Relaxed structures: K4Cd4As2BiSb

Biaxial strain was applied to K4Cd4As2BiSb in the (110) plane. Positive strain is tensile. Indices refer to the conventional cell of the ordered crystal (I4mm). On the tetragonal axes of the simpler crystal in which Sb and Bi aren't told apart, (110) is of the type {100}. The atoms and the rest of the lattice relaxed, so that the only stress is the imposed one.

K4Cd4As2BiSb (I4mm), relaxed in HSE06 (our DFT code):
{"group": "I4mm", "cell": {"a": 6.677, "c": 16.443}, "sites": [["As", "4b", 0, 0.5, 0.4292], ["Bi", "2a", 0, 0, 0.7196], ["Cd", "8c", 0.2492, 0.2492, 0.332], ["K", "2a", 0, 0, 0.4956], ["K", "2a", 0, 0, 0.9977], ["K", "4b", 0, 0.5, 0.1498], ["Sb", "2a", 0, 0, 0.2241]]}

K4Cd4As2BiSb (I4mm), relaxed in AM05 (SIESTA):
{"group": "I4mm", "cell": {"a": 6.621, "c": 16.403}, "sites": [["As", "4b", 0, 0.5, 0.4307], ["Bi", "2a", 0, 0, 0.7176], ["Cd", "8c", 0.2492, 0.2492, 0.3319], ["K", "2a", 0, 0, 0.4933], ["K", "2a", 0, 0, 0.9953], ["K", "4b", 0, 0.5, 0.1526], ["Sb", "2a", 0, 0, 0.2224]]}

K4Cd4As2BiSb (I4mm), -1.2% biaxial strain in the (110) plane, relaxed in HSE06 (our DFT code):
{"group": "Fmm2", "cell": {"a": 9.33, "b": 9.493, "c": 16.245}, "sites": [["As", "8b", 0.25, 0.25, 0.4303], ["Bi", "4a", 0, 0, 0.7185], ["Cd", "8c", 0, 0.2493, 0.3322], ["Cd", "8d", 0.2492, 0, 0.332], ["K", "4a", 0, 0, 0.496], ["K", "4a", 0, 0, 0.9984], ["K", "8b", 0.25, 0.25, 0.1489], ["Sb", "4a", 0, 0, 0.2231]]}

K4Cd4As2BiSb (I4mm), -1.2% biaxial strain in the (110) plane, relaxed in PBEsol (our DFT code):
{"group": "Fmm2", "cell": {"a": 9.195, "b": 9.361, "c": 16.076}, "sites": [["As", "8b", 0.25, 0.25, 0.4315], ["Bi", "4a", 0, 0, 0.7172], ["Cd", "8c", 0, 0.2491, 0.3321], ["Cd", "8d", 0.2491, 0, 0.3323], ["K", "4a", 0, 0, 0.495], ["K", "4a", 0, 0, 0.9973], ["K", "8b", 0.25, 0.25, 0.1498], ["Sb", "4a", 0, 0, 0.2219]]}

K4Cd4As2BiSb (I4mm), -1.2% biaxial strain in the (110) plane, relaxed in r2SCAN (our DFT code):
{"group": "Fmm2", "cell": {"a": 9.316, "b": 9.481, "c": 16.147}, "sites": [["As", "8b", 0.25, 0.25, 0.4313], ["Bi", "4a", 0, 0, 0.7179], ["Cd", "8c", 0, 0.2493, 0.3323], ["Cd", "8d", 0.2493, 0, 0.3322], ["K", "4a", 0, 0, 0.4951], ["K", "4a", 0, 0, 0.9975], ["K", "8b", 0.25, 0.25, 0.1492], ["Sb", "4a", 0, 0, 0.2225]]}

K4Cd4As2BiSb (I4mm), -1.2% biaxial strain in the (110) plane, relaxed in AM05 (SIESTA):
{"group": "Fmm2", "cell": {"a": 9.251, "b": 9.408, "c": 16.207}, "sites": [["As", "8b", 0.25, 0.25, 0.432], ["Bi", "4a", 0, 0, 0.7166], ["Cd", "8c", 0, 0.2493, 0.3319], ["Cd", "8d", 0.2492, 0, 0.3321], ["K", "4a", 0, 0, 0.4939], ["K", "4a", 0, 0, 0.9961], ["K", "8b", 0.25, 0.25, 0.1515], ["Sb", "4a", 0, 0, 0.2214]]}

K4Cd4As2BiSb (I4mm), -2.4% biaxial strain in the (110) plane, relaxed in HSE06 (our DFT code):
{"group": "Fmm2", "cell": {"a": 9.217, "b": 9.549, "c": 16.047}, "sites": [["As", "8b", 0.25, 0.25, 0.4314], ["Bi", "4a", 0, 0, 0.7175], ["Cd", "8c", 0, 0.2493, 0.3323], ["Cd", "8d", 0.2493, 0, 0.3321], ["K", "4a", 0, 0, 0.4963], ["K", "4a", 0, 0, 0.9989], ["K", "8b", 0.25, 0.25, 0.1483], ["Sb", "4a", 0, 0, 0.2222]]}

K4Cd4As2BiSb (I4mm), -2.4% biaxial strain in the (110) plane, relaxed in PBEsol (our DFT code):
{"group": "Fmm2", "cell": {"a": 9.084, "b": 9.424, "c": 15.881}, "sites": [["As", "8b", 0.25, 0.25, 0.4325], ["Bi", "4a", 0, 0, 0.7162], ["Cd", "8c", 0, 0.2492, 0.3319], ["Cd", "8d", 0.2492, 0, 0.3327], ["K", "4a", 0, 0, 0.4952], ["K", "4a", 0, 0, 0.9978], ["K", "8b", 0.25, 0.25, 0.1492], ["Sb", "4a", 0, 0, 0.2209]]}

K4Cd4As2BiSb (I4mm), -2.4% biaxial strain in the (110) plane, relaxed in r2SCAN (our DFT code):
{"group": "Fmm2", "cell": {"a": 9.203, "b": 9.541, "c": 15.951}, "sites": [["As", "8b", 0.25, 0.25, 0.4323], ["Bi", "4a", 0, 0, 0.7168], ["Cd", "8c", 0, 0.2494, 0.3324], ["Cd", "8d", 0.2494, 0, 0.3323], ["K", "4a", 0, 0, 0.4953], ["K", "4a", 0, 0, 0.998], ["K", "8b", 0.25, 0.25, 0.1487], ["Sb", "4a", 0, 0, 0.2216]]}

K4Cd4As2BiSb (I4mm), -2.4% biaxial strain in the (110) plane, relaxed in AM05 (SIESTA):
{"group": "Fmm2", "cell": {"a": 9.138, "b": 9.461, "c": 16.01}, "sites": [["As", "8b", 0.25, 0.25, 0.4331], ["Bi", "4a", 0, 0, 0.7155], ["Cd", "8c", 0, 0.2493, 0.332], ["Cd", "8d", 0.2493, 0, 0.3323], ["K", "4a", 0, 0, 0.4942], ["K", "4a", 0, 0, 0.9968], ["K", "8b", 0.25, 0.25, 0.1507], ["Sb", "4a", 0, 0, 0.2204]]}

K4Cd4As2BiSb (I4mm), -3.6% biaxial strain in the (110) plane, relaxed in HSE06 (our DFT code):
{"group": "Fmm2", "cell": {"a": 9.104, "b": 9.612, "c": 15.85}, "sites": [["As", "8b", 0.25, 0.25, 0.4323], ["Bi", "4a", 0, 0, 0.7165], ["Cd", "8c", 0, 0.2494, 0.3322], ["Cd", "8d", 0.2494, 0, 0.3323], ["K", "4a", 0, 0, 0.4964], ["K", "4a", 0, 0, 0.9993], ["K", "8b", 0.25, 0.25, 0.1479], ["Sb", "4a", 0, 0, 0.2212]]}

K4Cd4As2BiSb (I4mm), -3.6% biaxial strain in the (110) plane, relaxed in PBEsol (our DFT code):
{"group": "Fmm2", "cell": {"a": 8.972, "b": 9.517, "c": 15.686}, "sites": [["As", "8b", 0.25, 0.25, 0.4331], ["Bi", "4a", 0, 0, 0.7153], ["Cd", "8c", 0, 0.2492, 0.3313], ["Cd", "8d", 0.2494, 0, 0.3335], ["K", "4a", 0, 0, 0.4951], ["K", "4a", 0, 0, 0.998], ["K", "8b", 0.25, 0.25, 0.1492], ["Sb", "4a", 0, 0, 0.2202]]}

K4Cd4As2BiSb (I4mm), -3.6% biaxial strain in the (110) plane, relaxed in r2SCAN (our DFT code):
{"group": "Fmm2", "cell": {"a": 9.09, "b": 9.608, "c": 15.755}, "sites": [["As", "8b", 0.25, 0.25, 0.4332], ["Bi", "4a", 0, 0, 0.7158], ["Cd", "8c", 0, 0.2495, 0.3323], ["Cd", "8d", 0.2495, 0, 0.3325], ["K", "4a", 0, 0, 0.4953], ["K", "4a", 0, 0, 0.9983], ["K", "8b", 0.25, 0.25, 0.1485], ["Sb", "4a", 0, 0, 0.2207]]}

K4Cd4As2BiSb (I4mm), -3.6% biaxial strain in the (110) plane, relaxed in AM05 (SIESTA):
{"group": "Fmm2", "cell": {"a": 9.026, "b": 9.535, "c": 15.813}, "sites": [["As", "8b", 0.25, 0.25, 0.4339], ["Bi", "4a", 0, 0, 0.7145], ["Cd", "8c", 0, 0.2493, 0.3316], ["Cd", "8d", 0.2494, 0, 0.3329], ["K", "4a", 0, 0, 0.4944], ["K", "4a", 0, 0, 0.9972], ["K", "8b", 0.25, 0.25, 0.1502], ["Sb", "4a", 0, 0, 0.2194]]}

K4Cd4As2BiSb (I4mm), -3.6% biaxial strain in the (110) plane, other dimensions held, relaxed in HSE06 (our DFT code):
{"group": "Fmm2", "cell": {"a": 9.104, "b": 9.444, "c": 15.85}, "sites": [["As", "8b", 0.25, 0.25, 0.433], ["Bi", "4a", 0, 0, 0.716], ["Cd", "8c", 0, 0.2494, 0.3321], ["Cd", "8d", 0.2495, 0, 0.3325], ["K", "4a", 0, 0, 0.4968], ["K", "4a", 0, 0, 0.9997], ["K", "8b", 0.25, 0.25, 0.1473], ["Sb", "4a", 0, 0, 0.2207]]}

K4Cd4As2BiSb (I4mm), -3.6% biaxial strain in the (110) plane, other dimensions held, relaxed in PBEsol (our DFT code):
{"group": "Fmm2", "cell": {"a": 8.972, "b": 9.307, "c": 15.686}, "sites": [["As", "8b", 0.25, 0.25, 0.4344], ["Bi", "4a", 0, 0, 0.7145], ["Cd", "8c", 0, 0.2493, 0.3318], ["Cd", "8d", 0.2494, 0, 0.333], ["K", "4a", 0, 0, 0.4959], ["K", "4a", 0, 0, 0.9987], ["K", "8b", 0.25, 0.25, 0.1481], ["Sb", "4a", 0, 0, 0.2193]]}

K4Cd4As2BiSb (I4mm), -3.6% biaxial strain in the (110) plane, other dimensions held, relaxed in r2SCAN (our DFT code):
{"group": "Fmm2", "cell": {"a": 9.09, "b": 9.429, "c": 15.755}, "sites": [["As", "8b", 0.25, 0.25, 0.434], ["Bi", "4a", 0, 0, 0.7152], ["Cd", "8c", 0, 0.2495, 0.3322], ["Cd", "8d", 0.2495, 0, 0.3326], ["K", "4a", 0, 0, 0.4958], ["K", "4a", 0, 0, 0.9988], ["K", "8b", 0.25, 0.25, 0.1477], ["Sb", "4a", 0, 0, 0.2201]]}

K4Cd4As2BiSb (I4mm), -3.6% biaxial strain in the (110) plane, other dimensions held, relaxed in AM05 (SIESTA):
{"group": "Fmm2", "cell": {"a": 9.026, "b": 9.363, "c": 15.813}, "sites": [["As", "8b", 0.25, 0.25, 0.4348], ["Bi", "4a", 0, 0, 0.7139], ["Cd", "8c", 0, 0.2494, 0.3318], ["Cd", "8d", 0.2495, 0, 0.3327], ["K", "4a", 0, 0, 0.4948], ["K", "4a", 0, 0, 0.9977], ["K", "8b", 0.25, 0.25, 0.1494], ["Sb", "4a", 0, 0, 0.2189]]}
